Relaxed structures from a DFT study of Si on O's site in Ga2O3 (C2/m)

They can include metastable forms and reference structures, such as a clean host or a free molecule. Learned potentials proposed many of the starting structures, and made any amorphous part.

A periodic cell (Ga32O47Si, charge -2), relaxed in r2SCAN:
80
Lattice="7.5168 1.5199 -5.6385 -6.1282 7.5993 -0.0024 4.7396 7.5993 5.6432" pbc="T T T"
O 3.407 6.083 -5.296
Ga 5.339 6.043 -4.65
Ga 5.273 3.045 -4.579
O 7.175 3.06 -4.383
O 1.054 7.588 -4.368
Ga 2.091 9.128 -4.165
Ga 8.241 4.514 -3.973
Ga 2.125 6.142 -3.931
O 5.112 7.543 -3.555
O 4.967 1.514 -3.444
O 4.94 4.565 -3.443
Si 3.199 9.129 -2.265
O 2.568 3.018 -2.224
O 2.598 5.961 -2.178
O 8.695 7.634 -2.219
O 2.542 12.299 -2.213
Ga 5.397 4.635 -1.669
Ga -0.688 6.056 -1.692
Ga 5.257 7.726 -1.683
Ga -0.639 9.132 -1.688
Ga 5.269 10.525 -1.682
Ga 5.393 13.63 -1.646
O 0.294 4.533 -1.374
O 6.349 6.178 -1.392
O 0.289 7.572 -1.401
O 0.259 10.703 -1.395
O 6.347 12.086 -1.382
O 6.457 9.122 -1.337
Ga 2.248 1.482 -1.134
Ga 8.27 6.146 -1.059
Ga 2.199 4.504 -1.026
Ga 2.206 7.535 -0.963
Ga 8.316 9.131 -1.047
Ga 2.183 10.726 -0.997
O -2.031 6.044 -0.43
O -2.006 9.11 -0.438
O 4.055 13.707 -0.357
O 4.088 4.542 -0.339
O 10.19 9.127 -0.344
O 4.2 7.514 -0.103
O 4.199 10.734 -0.121
O -4.059 7.583 0.149
O 2.05 2.999 0.337
O 8.147 7.61 0.346
O 2.022 12.2 0.342
O 2.021 6.045 0.371
O 8.14 10.65 0.389
O 2.02 9.121 0.524
Ga -2.188 7.589 0.965
Ga -2.161 10.658 0.987
Ga 3.897 15.194 1.033
Ga 3.921 6.075 1.126
Ga 3.876 9.128 1.126
Ga 3.945 12.177 1.079
O -0.265 4.509 1.316
O -0.282 7.579 1.321
O -0.267 10.654 1.342
O 5.841 6.035 1.426
O 5.8 9.139 1.443
O 5.848 12.23 1.437
Ga 6.771 7.6 1.598
Ga 0.666 6.049 1.666
Ga 0.648 9.107 1.728
Ga 6.778 10.673 1.659
Ga 0.731 12.141 1.67
O -2.377 9.158 2.082
O 3.556 4.54 2.211
O 3.536 13.682 2.197
O 3.519 7.587 2.296
O 3.525 10.673 2.288
O 1.201 15.169 3.334
O 1.153 12.115 3.446
O 1.15 9.139 3.483
Ga 4.036 7.572 4.027
Ga 4.024 10.609 4.028
O -1.099 13.638 4.239
O 5.049 9.095 4.255
Ga 0.827 13.668 4.522
Ga 0.729 10.63 4.627
O 2.663 10.632 5.291

A periodic cell (Ga32O47Si), relaxed in r2SCAN:
80
Lattice="7.5168 1.5199 -5.6385 -6.1282 7.5993 -0.0024 4.7396 7.5993 5.6432" pbc="T T T"
O 3.442 6.103 -5.307
Ga 5.337 6.028 -4.657
Ga 5.269 3.033 -4.571
O 7.16 3.041 -4.378
O 1.055 7.557 -4.359
Ga 2.05 9.089 -4.213
Ga 8.192 4.515 -3.98
Ga 2.15 6.122 -3.946
O 5.122 7.544 -3.575
O 4.958 1.508 -3.411
O 4.917 4.562 -3.439
O 4.741 10.45 -3.25
Si 3.407 9.394 -2.477
O 2.614 3.024 -2.188
O 8.71 7.631 -2.202
O 2.499 12.335 -2.227
O 2.601 6.101 -2.147
Ga 5.388 4.643 -1.665
Ga -0.601 6.104 -1.701
Ga 5.22 7.716 -1.709
Ga -0.669 9.161 -1.651
Ga 5.393 13.69 -1.616
Ga 5.537 10.637 -1.477
O 0.343 4.553 -1.393
O 6.323 6.196 -1.385
O 0.406 7.657 -1.429
O 6.471 9.09 -1.355
O 0.251 10.712 -1.354
O 6.449 12.195 -1.372
Ga 2.228 1.482 -1.109
Ga 2.177 10.765 -1.065
Ga 2.224 4.523 -1.018
Ga 8.249 6.154 -1.037
Ga 8.351 9.126 -1.04
Ga 2.227 7.482 -0.815
O -1.976 6.069 -0.465
O 4.076 4.542 -0.323
O -1.993 9.105 -0.303
O 10.206 9.118 -0.333
O 4.054 13.677 -0.341
O 4.092 7.504 -0.167
O 4.245 10.719 -0.158
O -4.051 7.57 0.144
O 2.008 12.153 0.345
O 2.051 2.965 0.378
O 2 6.007 0.426
O 8.158 7.601 0.352
O 2.041 9.083 0.384
O 8.15 10.646 0.367
Ga -2.167 7.514 0.904
Ga -2.233 10.634 1.036
Ga 3.894 15.189 1.05
Ga 3.92 6.051 1.144
Ga 3.921 9.136 1.115
Ga 3.949 12.179 1.082
O -0.287 4.509 1.292
O -0.291 7.594 1.334
O 5.829 6.035 1.405
O 5.832 9.128 1.409
O -0.354 10.57 1.428
O 5.879 12.203 1.452
Ga 6.797 7.582 1.615
Ga 0.673 12.103 1.649
Ga 0.624 6.034 1.712
Ga 0.716 9.085 1.688
Ga 6.83 10.653 1.692
O 3.563 4.505 2.239
O 3.569 13.684 2.21
O 3.522 7.603 2.266
O 3.525 10.66 2.253
O 1.229 15.197 3.344
O 1.184 12.134 3.406
O 1.164 9.129 3.454
Ga 4.031 7.605 4.009
Ga 4.048 10.644 4
O 5.053 9.12 4.242
O -1.088 13.679 4.227
Ga 0.851 13.675 4.491
Ga 0.83 10.658 4.598
O 2.693 10.636 5.275

A periodic cell (Ga32O47Si, atomic moments summing to 1.3 μB), relaxed in r2SCAN:
80
Lattice="7.5168 1.5199 -5.6385 -6.1282 7.5993 -0.0024 4.7396 7.5993 5.6432" pbc="T T T"
O 3.413 6.105 -5.288
Ga 5.259 3.054 -4.588
Ga 5.295 6.064 -4.614
O 7.153 3.079 -4.387
O 1.035 7.576 -4.375
Ga 2.025 9.131 -4.271
Ga 8.204 4.538 -3.973
Ga 2.101 6.124 -3.952
O 4.945 7.617 -3.452
O 4.951 1.524 -3.44
O 4.918 4.571 -3.427
Si 3.249 9.117 -2.43
O 2.58 3.03 -2.215
O 2.559 6.038 -2.174
O 8.703 7.608 -2.207
O 2.55 12.199 -2.201
Ga 5.41 4.574 -1.661
Ga -0.672 6.07 -1.664
Ga -0.674 9.125 -1.683
Ga 5.399 7.626 -1.624
Ga 5.401 10.61 -1.623
Ga 5.404 13.67 -1.642
O 0.295 4.539 -1.354
O 6.408 6.098 -1.383
O 0.319 7.603 -1.387
O 6.453 9.117 -1.352
O 0.308 10.653 -1.397
O 6.402 12.144 -1.378
Ga 2.231 1.495 -1.132
Ga 8.344 9.125 -1.05
Ga 2.199 4.518 -1.034
Ga 8.323 6.103 -1.049
Ga 2.202 7.518 -0.912
Ga 2.192 10.723 -0.924
O -2.011 6.068 -0.369
O -2.006 9.121 -0.376
O 10.199 9.124 -0.356
O 4.066 13.676 -0.35
O 4.087 4.537 -0.344
O 4.154 7.522 -0.208
O 4.152 10.717 -0.211
O -4.064 7.596 0.127
O 8.155 7.597 0.338
O 2.031 3.012 0.355
O 2.022 6.041 0.385
O 2.029 9.121 0.424
O 8.145 10.649 0.365
O 2.021 12.18 0.378
Ga -2.183 7.594 0.941
Ga -2.212 10.641 1.027
Ga 3.882 15.194 1.047
Ga 3.928 6.056 1.101
Ga 3.909 9.127 1.115
Ga 3.945 12.178 1.093
O -0.32 4.544 1.387
O 5.831 6.056 1.397
O -0.299 7.585 1.363
O 5.818 9.128 1.392
O -0.308 10.626 1.372
O 5.849 12.196 1.42
Ga 6.806 7.596 1.616
Ga 0.676 6.057 1.68
Ga 0.676 9.107 1.701
Ga 6.808 10.655 1.664
Ga 0.688 12.141 1.678
O 3.553 4.536 2.217
O 3.511 7.59 2.237
O -2.547 9.096 2.181
O 3.555 13.684 2.221
O 3.538 10.656 2.253
O 1.237 15.187 3.341
O 1.174 12.139 3.439
O 1.165 9.13 3.457
Ga 4.019 7.591 3.982
Ga 4.019 10.623 4.015
O 5.042 9.105 4.228
O -1.095 13.672 4.22
Ga 0.831 13.684 4.515
Ga 0.786 10.644 4.611
O 2.667 10.651 5.292

A periodic cell (Ga32O47Si, charge +2), relaxed in r2SCAN:
80
Lattice="7.5168 1.5199 -5.6385 -6.1282 7.5993 -0.0024 4.7396 7.5993 5.6432" pbc="T T T"
O 3.4 6.076 -5.235
Ga 5.516 3.084 -4.707
Ga 5.282 6.092 -4.537
O 7.434 3.051 -4.372
Ga 8.118 4.683 -3.928
Ga 2.092 6.158 -3.906
O 0.985 7.695 -3.838
O 5.252 1.59 -3.417
O 5.125 4.493 -3.443
O 4.942 7.652 -3.417
Ga 2.877 9.568 -3.422
Si 0.567 8.653 -2.363
O 2.735 2.871 -2.23
O 2.73 5.965 -2.209
O 8.74 7.618 -2.187
O 2.594 12.227 -2.203
Ga -2.09 8.952 -2.024
Ga 5.559 4.344 -1.662
Ga -0.85 5.979 -1.722
Ga 5.493 7.521 -1.667
Ga 5.513 10.603 -1.655
O 0.481 10.284 -1.608
O -0.573 7.776 -1.522
O 0.339 4.586 -1.437
O 6.443 5.971 -1.358
O 6.478 9.068 -1.393
O 6.472 12.145 -1.398
Ga 2.281 4.524 -1.059
Ga 8.345 6.1 -1.043
Ga 2.265 7.534 -1.031
Ga 8.365 9.149 -1.047
Ga 2.312 10.686 -1.02
Ga 1.839 1.527 -0.581
O 4.186 4.477 -0.378
O 4.129 7.614 -0.394
O 4.171 10.659 -0.367
O 4.149 13.691 -0.369
O -2.076 6.027 -0.32
O 10.264 9.105 -0.343
O -2.258 9.181 -0.211
O 2.09 6.064 0.33
O 2.054 12.158 0.32
O 1.964 3.173 0.39
O -4.099 7.537 0.438
O 8.198 7.632 0.382
O 2.144 9.201 0.352
O 8.245 10.633 0.373
Ga 3.958 15.143 0.939
Ga 3.982 6.069 1.004
Ga -2.068 7.582 0.977
Ga 3.967 9.132 1.046
Ga 3.967 12.151 1.016
Ga -2.168 10.66 1.062
O -0.199 7.642 1.303
O -0.245 10.666 1.315
O -0.326 4.685 1.38
O 5.867 6.085 1.409
O 5.863 9.161 1.351
O 5.868 12.204 1.4
Ga 6.807 7.62 1.639
Ga 0.782 9.172 1.628
Ga 6.873 10.685 1.638
Ga 0.78 6.126 1.669
Ga 0.765 12.172 1.682
O 3.502 13.638 2.132
O 3.609 4.571 2.19
O 3.598 7.581 2.164
O -2.585 9.088 2.224
O 3.57 10.664 2.175
O 1.219 9.137 3.424
O 1.249 15.285 3.442
O 1.194 12.192 3.469
Ga 4.018 7.566 3.935
Ga 4.024 10.684 3.93
Ga -2.037 12.143 3.95
O 4.98 9.127 4.164
O -1.086 13.687 4.344
Ga 0.846 10.64 4.609
Ga 0.795 13.659 4.686
O 2.738 10.679 5.274

A periodic cell (Ga32O47Si, charge +4), relaxed in r2SCAN:
80
Lattice="7.5168 1.5199 -5.6385 -6.1282 7.5993 -0.0024 4.7396 7.5993 5.6432" pbc="T T T"
O 3.41 6.178 -5.267
Ga 1.398 9.148 -5.155
Ga 5.305 6.067 -4.631
Ga 5.185 3.122 -4.47
O 7.074 3.063 -4.191
O 0.971 7.643 -4.167
Ga 8.145 4.531 -3.96
Ga 2.036 6.152 -3.974
O 4.82 1.531 -3.406
O 4.857 4.672 -3.381
O 4.821 7.888 -3.369
Si 3.604 9.159 -3.3
O 2.548 3.036 -2.193
O 2.514 6.102 -2.195
O 2.586 12.16 -2.204
O 8.838 7.614 -2.113
Ga -0.645 6.015 -1.652
Ga -0.653 9.132 -1.71
Ga 5.45 4.578 -1.646
Ga 5.508 7.609 -1.587
Ga 5.507 10.67 -1.569
Ga 5.4 13.713 -1.591
O 6.465 6.091 -1.371
O 6.481 9.137 -1.352
O 0.325 10.646 -1.404
O 6.448 12.199 -1.387
O 0.282 4.476 -1.324
O 0.278 7.59 -1.32
Ga 2.22 1.573 -1.055
Ga 2.191 4.543 -1.059
Ga 8.37 6.081 -0.999
Ga 8.354 9.124 -0.968
Ga 2.188 10.74 -0.985
Ga 2.159 7.492 -0.937
O 4.088 7.597 -0.407
O 4.099 10.628 -0.364
O 4.108 4.531 -0.344
O -2.009 6.097 -0.312
O -2.002 9.113 -0.327
O 10.326 9.127 -0.287
O 4.081 13.644 -0.279
O 2.045 9.134 0.2
O 2.033 2.976 0.397
O 2.047 5.998 0.356
O 8.152 7.606 0.401
O 8.142 10.653 0.368
O 2.016 12.14 0.391
O -4.223 7.639 0.646
Ga -1.778 7.612 0.817
Ga 3.956 6.025 0.998
Ga 3.972 9.13 0.957
Ga -2.206 10.67 1.036
Ga 3.912 12.143 1.118
Ga 3.824 15.136 1.163
O 5.821 6.092 1.44
O 5.829 9.104 1.436
O -0.307 10.557 1.421
O 5.82 12.188 1.397
O -0.335 4.605 1.471
O -0.091 7.587 1.476
Ga 6.841 7.6 1.741
Ga 0.873 9.148 1.7
Ga 6.793 10.659 1.675
Ga 0.647 12.134 1.672
Ga 0.831 6.01 1.767
O 3.423 7.594 2.024
O 3.599 4.548 2.246
O 3.562 10.567 2.218
O -2.673 8.892 2.271
O 3.474 13.627 2.283
O 1.158 12.141 3.438
O 1.306 9.102 3.483
O 1.142 15.193 3.559
Ga 3.798 7.584 3.745
Ga 4.004 10.564 4.011
O 4.958 8.963 4.411
O -1.176 13.811 4.406
Ga 0.828 10.629 4.6
Ga 0.822 13.612 4.56
O 2.672 10.676 5.324

A periodic cell (Ga32O47Si, charge -1, atomic moments summing to 0.7 μB), relaxed in r2SCAN:
80
Lattice="7.5168 1.5199 -5.6385 -6.1282 7.5993 -0.0024 4.7396 7.5993 5.6432" pbc="T T T"
O 3.429 6.095 -5.297
Ga 5.343 6.044 -4.651
Ga 5.277 3.043 -4.574
O 7.175 3.053 -4.38
O 1.055 7.566 -4.366
Ga 2.067 9.106 -4.202
Ga 8.228 4.515 -3.977
Ga 2.138 6.126 -3.937
O 5.119 7.55 -3.555
O 4.969 1.513 -3.43
O 4.935 4.568 -3.439
Si 3.225 9.177 -2.322
O 2.594 3.027 -2.21
O 2.597 6.03 -2.157
O 8.698 7.633 -2.206
O 2.527 12.302 -2.216
Ga 5.391 4.637 -1.662
Ga -0.641 6.084 -1.689
Ga 5.257 7.714 -1.69
Ga -0.653 9.147 -1.67
Ga 5.404 10.602 -1.614
Ga 5.405 13.67 -1.627
O 0.321 4.547 -1.381
O 6.345 6.181 -1.381
O 0.349 7.615 -1.404
O 0.255 10.709 -1.371
O 6.405 12.146 -1.369
O 6.456 9.115 -1.34
Ga 2.245 1.488 -1.123
Ga 2.215 4.514 -1.016
Ga 8.271 6.146 -1.048
Ga 8.332 9.131 -1.039
Ga 2.174 10.746 -1.022
Ga 2.224 7.505 -0.869
O -2 6.064 -0.436
O -1.998 9.11 -0.381
O 4.085 4.542 -0.324
O 10.202 9.123 -0.338
O 4.059 13.692 -0.349
O 4.221 10.724 -0.16
O 4.144 7.501 -0.139
O -4.054 7.583 0.151
O 2.022 12.176 0.348
O 2.052 2.992 0.351
O 2.015 6.022 0.407
O 8.156 7.606 0.35
O 8.152 10.649 0.38
O 2.038 9.092 0.465
Ga -2.179 7.572 0.952
Ga -2.195 10.634 1.028
Ga 3.898 15.191 1.044
Ga 3.927 6.059 1.139
Ga 3.905 9.132 1.12
Ga 3.953 12.177 1.076
O -0.272 4.508 1.313
O -0.283 7.588 1.334
O 5.841 6.038 1.419
O 5.819 9.131 1.424
O -0.298 10.616 1.384
O 5.865 12.212 1.443
Ga 6.792 7.592 1.611
Ga 0.648 6.043 1.689
Ga 0.687 9.096 1.714
Ga 6.808 10.659 1.671
Ga 0.707 12.125 1.664
O 3.564 4.528 2.232
O -2.519 9.103 2.178
O 3.559 13.682 2.207
O 3.527 7.595 2.281
O 3.533 10.667 2.264
O 1.224 15.188 3.341
O 1.175 12.129 3.431
O 1.162 9.134 3.474
Ga 4.037 7.595 4.017
Ga 4.042 10.632 4.011
O 5.056 9.113 4.247
O -1.085 13.669 4.238
Ga 0.848 13.678 4.51
Ga 0.786 10.647 4.616
O 2.684 10.639 5.283

A periodic cell (Ga32O47Si, charge +1, atomic moments summing to 0.6 μB), relaxed in r2SCAN:
80
Lattice="7.5168 1.5199 -5.6385 -6.1282 7.5993 -0.0024 4.7396 7.5993 5.6432" pbc="T T T"
O 3.428 6.115 -5.303
Ga 5.248 3.049 -4.585
Ga 5.301 6.058 -4.624
O 7.13 3.104 -4.412
O 1.025 7.552 -4.392
Ga 1.96 9.12 -4.33
Ga 8.194 4.544 -3.973
Ga 2.12 6.128 -3.968
O 4.946 1.52 -3.415
O 4.903 4.573 -3.438
O 4.944 7.591 -3.444
O 4.651 10.243 -3.091
Si 3.254 9.352 -2.549
O 2.61 3.035 -2.177
O 2.575 6.101 -2.183
O 8.727 7.612 -2.212
O 2.553 12.219 -2.209
Ga 5.438 4.577 -1.695
Ga -0.627 6.093 -1.669
Ga -0.682 9.125 -1.652
Ga 5.435 7.587 -1.647
O 0.323 4.552 -1.35
O 6.435 6.082 -1.379
O 0.376 7.637 -1.395
Ga 5.543 10.632 -1.437
O 0.286 10.653 -1.355
O 6.443 12.188 -1.399
O 6.473 9.078 -1.326
Ga 2.218 1.49 -1.118
Ga 2.208 4.562 -1.052
Ga 8.345 6.108 -1.051
Ga 8.372 9.117 -1.048
Ga 2.265 7.559 -0.92
Ga 2.19 10.726 -0.933
O 4.099 4.582 -0.381
O -1.985 6.072 -0.386
O 4.077 13.651 -0.352
O 4.157 7.56 -0.259
O -1.995 9.117 -0.265
O 10.213 9.121 -0.34
O 4.188 10.691 -0.189
O -4.058 7.58 0.135
O 8.167 7.587 0.337
O 2.064 2.999 0.392
O 2.035 6.065 0.38
O 2.039 9.108 0.398
O 8.142 10.645 0.358
O 2.021 12.151 0.386
Ga -2.175 7.522 0.942
Ga -2.189 10.741 0.909
Ga 3.937 6.092 1.097
Ga 3.934 9.145 1.126
Ga 3.956 12.175 1.11
Ga 3.876 15.185 1.059
O -0.314 4.555 1.374
O 5.834 6.059 1.385
O -0.32 7.594 1.403
O 5.84 9.133 1.414
O -0.356 10.593 1.424
O 5.871 12.189 1.433
Ga 6.824 7.594 1.62
Ga 0.686 6.062 1.678
Ga 0.701 9.097 1.693
Ga 6.841 10.654 1.699
Ga 0.673 12.126 1.668
O 3.568 4.527 2.193
O 3.521 7.609 2.225
O 3.569 13.68 2.231
O 3.541 10.657 2.265
O 1.266 15.201 3.349
O 1.186 12.146 3.417
O 1.167 9.129 3.458
Ga 4.014 7.604 3.98
Ga 4.041 10.64 4.021
Ga -2.118 12.169 3.981
O 5.047 9.111 4.234
O -1.095 13.685 4.202
Ga 0.836 13.681 4.492
Ga 0.828 10.663 4.6
O 2.679 10.664 5.283

A periodic cell (Ga32O47Si, charge +3, atomic moments summing to 0.7 μB), relaxed in r2SCAN:
80
Lattice="7.5168 1.5199 -5.6385 -6.1282 7.5993 -0.0024 4.7396 7.5993 5.6432" pbc="T T T"
O 3.443 6.139 -5.267
Ga 5.314 5.997 -4.691
Ga 5.239 3.052 -4.59
Ga 1.897 9.137 -4.362
O 7.136 3.106 -4.309
O 1.026 7.563 -4.297
Ga 8.2 4.57 -3.952
Ga 2.096 6.091 -3.966
O 4.928 1.528 -3.437
O 4.892 4.599 -3.44
O 4.732 7.878 -3.259
O 4.756 10.397 -3.27
Si 3.67 9.147 -2.835
O 2.6 3.037 -2.194
O 2.54 6.123 -2.174
O 8.741 7.586 -2.178
O 2.572 12.117 -2.181
Ga 5.424 4.554 -1.689
Ga -0.648 6.062 -1.668
Ga -0.683 9.132 -1.696
Ga 5.403 13.699 -1.633
Ga 5.507 7.583 -1.494
Ga 5.522 10.658 -1.487
O 6.452 6.056 -1.397
O 0.323 7.62 -1.374
O 0.336 10.636 -1.417
O 6.448 12.192 -1.392
O 0.308 4.532 -1.335
O 6.487 9.115 -1.344
Ga 2.208 1.515 -1.102
Ga 2.207 4.538 -1.055
Ga 8.358 6.083 -1.025
Ga 8.388 9.119 -1.036
Ga 2.155 7.476 -0.867
Ga 2.163 10.762 -0.877
O 4.098 4.572 -0.366
O -1.98 6.048 -0.318
O 4.074 7.591 -0.311
O 10.235 9.123 -0.332
O -1.99 9.157 -0.324
O 4.088 10.647 -0.301
O 4.079 13.645 -0.327
O -4.038 7.602 0.226
O 2.021 9.123 0.269
O 8.147 10.655 0.344
O 2.045 3.002 0.39
O 2.027 6.024 0.4
O 8.161 7.589 0.35
O 2.014 12.176 0.412
Ga -2.045 7.599 0.811
Ga -2.207 10.71 0.974
Ga 3.929 6.063 1.098
Ga 3.944 9.127 1.081
Ga 3.937 12.177 1.112
Ga 3.868 15.182 1.065
O 5.821 6.092 1.378
O -0.27 7.595 1.404
O 5.84 9.117 1.386
O -0.335 10.607 1.397
O 5.848 12.164 1.399
O -0.358 4.579 1.452
Ga 0.706 6.057 1.72
Ga 6.847 7.6 1.671
Ga 0.733 9.127 1.673
Ga 6.838 10.639 1.681
Ga 0.649 12.16 1.696
O 3.563 4.525 2.22
O 3.491 7.605 2.186
O 3.543 10.631 2.218
O 3.547 13.678 2.24
O 1.2 9.117 3.431
O 1.187 12.159 3.443
O 1.251 15.194 3.415
Ga 3.992 7.601 3.939
Ga 4.049 10.615 3.982
O 5.038 9.087 4.268
O -1.106 13.702 4.259
Ga 0.815 13.674 4.541
Ga 0.831 10.639 4.575
O 2.69 10.638 5.266

A periodic cell (Ga32O47Si, charge +6), relaxed in r2SCAN:
80
Lattice="7.5168 1.5199 -5.6385 -6.1282 7.5993 -0.0024 4.7396 7.5993 5.6432" pbc="T T T"
O 3.392 6.178 -5.256
Ga 1.383 9.139 -5.062
Ga 5.25 6.072 -4.626
Ga 5.182 3.174 -4.418
O 7.059 3.08 -4.155
O 0.942 7.629 -4.091
Ga 2.031 6.142 -3.973
Ga 8.137 4.54 -3.897
O 4.985 7.865 -3.488
O 4.804 1.544 -3.442
Si 3.873 9.109 -3.414
O 4.873 4.713 -3.32
O 4.801 10.471 -3.242
Ga 6.465 7.605 -2.305
O 2.577 3.016 -2.155
O 2.496 6.144 -2.176
O 2.81 9.008 -2.183
O 2.56 12.126 -2.15
O 8.537 7.569 -2.11
Ga -0.738 9.216 -1.752
Ga -0.649 5.906 -1.749
Ga 5.475 4.621 -1.584
Ga 5.497 10.611 -1.464
Ga 5.419 13.662 -1.528
O 6.492 9.109 -1.267
O 0.314 10.638 -1.347
O 6.443 12.15 -1.332
O 0.34 4.478 -1.212
O 6.423 6.136 -1.224
O 0.061 7.582 -1.169
Ga 2.274 4.549 -1.066
Ga 1.99 7.588 -1.081
Ga 2.194 1.552 -1.017
Ga 2.21 10.638 -1.006
Ga 8.342 5.979 -0.895
Ga 8.376 9.161 -0.851
O -2.016 5.977 -0.414
O -2.064 3.071 -0.255
O 4.128 4.493 -0.279
O -2.031 9.102 -0.304
O 10.337 9.066 -0.321
O 4.094 10.598 -0.252
O 4.064 13.636 -0.269
O 2.218 6.106 0.289
O 2.088 9.023 0.303
Ga -1.433 7.508 0.423
O 8.151 7.596 0.427
O 8.145 10.677 0.42
O 2.016 12.059 0.419
O 2.019 2.979 0.452
O -4.24 7.625 0.685
Ga 4.023 5.856 1.123
Ga -2.253 10.562 1.143
Ga 3.906 12.134 1.119
Ga 3.816 15.13 1.147
Ga 3.933 9.25 1.161
O 5.842 6.03 1.488
O 5.801 9.101 1.468
O -0.339 10.492 1.474
O 5.803 12.18 1.465
O -0.336 4.7 1.61
O -0.083 7.479 1.621
Ga 1.074 5.963 1.684
Ga 6.822 7.584 1.734
Ga 6.789 10.652 1.723
Ga 0.666 12.054 1.691
Ga 0.85 9.101 1.777
O 3.565 7.54 1.985
O 3.434 13.616 2.246
O 3.487 4.502 2.327
O 3.544 10.632 2.356
O 1.35 9.067 3.531
O 1.146 12.091 3.454
O 1.121 15.188 3.565
Ga 3.886 7.569 3.755
Ga 4.042 10.567 4.131
O -1.168 13.765 4.438
O 4.97 8.955 4.462
Ga 0.797 13.587 4.523
Ga 0.827 10.609 4.621

A periodic cell (Ga32O47Si, charge +5, atomic moments summing to 0.7 μB), relaxed in r2SCAN:
80
Lattice="7.5168 1.5199 -5.6385 -6.1282 7.5993 -0.0024 4.7396 7.5993 5.6432" pbc="T T T"
O 3.395 6.176 -5.259
Ga 1.386 9.141 -5.065
Ga 5.253 6.072 -4.625
Ga 5.182 3.169 -4.417
O 7.061 3.081 -4.153
O 0.945 7.63 -4.093
Ga 2.032 6.14 -3.977
Ga 8.135 4.547 -3.898
O 4.975 7.863 -3.483
O 4.808 1.542 -3.436
Si 3.875 9.115 -3.419
O 4.868 4.708 -3.324
O 4.806 10.475 -3.247
Ga 6.456 7.607 -2.301
O 2.574 3.013 -2.155
O 2.499 6.13 -2.187
O 2.798 9.026 -2.201
O 2.56 12.133 -2.15
O 8.527 7.569 -2.094
Ga -0.642 5.907 -1.746
Ga -0.727 9.214 -1.747
Ga 5.467 4.624 -1.588
Ga 5.497 10.618 -1.469
Ga 5.415 13.671 -1.538
O 0.314 10.647 -1.351
O 6.487 9.114 -1.261
O 6.443 12.16 -1.33
O 0.335 4.468 -1.219
O 6.416 6.135 -1.217
O 0.074 7.579 -1.168
Ga 2.268 4.545 -1.065
Ga 2.021 7.583 -1.079
Ga 2.198 1.549 -1.014
Ga 2.208 10.639 -1.011
Ga 8.337 5.98 -0.889
Ga 8.371 9.161 -0.846
O -2.01 5.979 -0.411
O -2.061 3.067 -0.255
O 4.125 4.484 -0.283
O -2.024 9.103 -0.305
O 10.333 9.069 -0.305
O 4.093 10.608 -0.26
O 4.065 13.64 -0.269
O 2.206 6.094 0.277
O 2.077 9.039 0.295
O 2.016 2.972 0.45
Ga -1.413 7.512 0.422
O 8.149 7.596 0.434
O 8.142 10.678 0.425
O 2.014 12.065 0.419
O -4.236 7.626 0.678
Ga 4.027 5.874 1.098
Ga 3.931 9.231 1.135
Ga -2.252 10.568 1.14
Ga 3.904 12.129 1.118
Ga 3.818 15.131 1.148
O 5.845 6.027 1.504
O 5.801 9.099 1.475
O -0.341 10.491 1.481
O 5.801 12.179 1.459
O -0.35 4.702 1.621
O -0.076 7.473 1.637
Ga 1.088 5.95 1.698
Ga 6.82 7.583 1.74
Ga 6.784 10.65 1.726
Ga 0.666 12.05 1.695
Ga 0.859 9.102 1.781
O 3.542 7.537 1.984
O 3.44 13.614 2.247
O 3.492 4.514 2.316
O 3.549 10.62 2.343
O 1.345 9.069 3.542
O 1.156 12.091 3.457
O 1.128 15.188 3.567
Ga 3.871 7.564 3.755
Ga 4.039 10.556 4.12
O -1.164 13.769 4.447
O 4.969 8.946 4.465
Ga 0.802 13.589 4.526
Ga 0.827 10.612 4.626

A periodic cell (Ga32O47Si, charge -2), relaxed in r2SCAN:
80
Lattice="7.5168 1.5199 -5.6385 -6.1282 7.5993 -0.0024 4.7396 7.5993 5.6432" pbc="T T T"
O 3.433 5.913 -5.242
Ga 5.242 3.056 -4.594
Ga 5.331 6.056 -4.616
O 7.066 3.119 -4.133
O 0.912 7.483 -4.122
Ga 2.109 6.092 -3.984
Ga 1.773 9.095 -3.758
O 4.971 1.52 -3.446
O 4.877 4.566 -3.422
O 5.105 7.482 -3.352
O 2.598 3.084 -2.251
O 2.559 6.114 -2.197
O 8.71 7.583 -2.233
O 2.628 12.13 -2.226
O 2.473 9.113 -2.063
Ga 5.433 4.565 -1.688
Ga -0.668 6.063 -1.718
Ga -0.665 9.156 -1.679
Ga 5.451 7.558 -1.589
Ga 5.456 10.648 -1.597
O 0.344 4.543 -1.454
O 0.276 7.601 -1.363
O 6.435 9.102 -1.355
O 0.336 10.682 -1.384
O 6.469 6.046 -1.336
O 6.42 12.182 -1.307
Ga 2.257 1.562 -1.185
Ga 8.359 6.051 -1.099
Ga 8.355 9.1 -1.072
Ga 2.227 4.583 -1.05
Ga 2.179 7.59 -0.979
Ga 2.209 10.662 -1.004
O 4.117 4.643 -0.376
O -1.894 5.856 -0.397
O 10.217 9.106 -0.354
O -1.904 9.337 -0.39
O 4.075 13.654 -0.37
O 4.096 7.613 -0.323
O 4.097 10.634 -0.33
O 8.154 7.596 0.281
O 2.04 12.166 0.324
O 2.066 3.214 0.358
O 2.027 6.116 0.352
Si -4.158 7.605 0.389
O 2.026 9.13 0.421
O 8.135 10.586 0.357
Ga -2.175 10.66 0.994
Ga 3.927 12.162 1.034
Ga 3.836 15.169 1.046
Ga 3.922 6.091 1.059
Ga 3.888 9.127 1.093
Ga -2.093 7.591 1.19
O 5.836 6.096 1.345
O 5.801 9.145 1.337
O -0.266 4.495 1.386
O -0.237 7.594 1.407
O -0.259 10.692 1.382
O 5.81 12.171 1.395
Ga 0.755 2.98 1.628
Ga 0.694 6.025 1.643
Ga 6.816 7.629 1.579
Ga 6.802 10.657 1.65
Ga 0.73 12.197 1.641
Ga 0.686 9.158 1.691
O 3.557 4.56 2.164
O 3.531 7.599 2.205
O 3.494 10.679 2.186
O 3.468 13.629 2.186
O -2.395 9.235 2.276
O 1.371 15.225 3.229
O 1.176 12.119 3.413
O 1.149 9.128 3.46
Ga -2.133 12.132 3.933
Ga 4.05 7.602 3.987
Ga 3.988 10.682 3.958
O 4.973 9.171 4.085
O -1.156 13.638 4.116
Ga 0.887 13.658 4.461
Ga 0.797 10.639 4.631
O 2.692 10.59 5.282
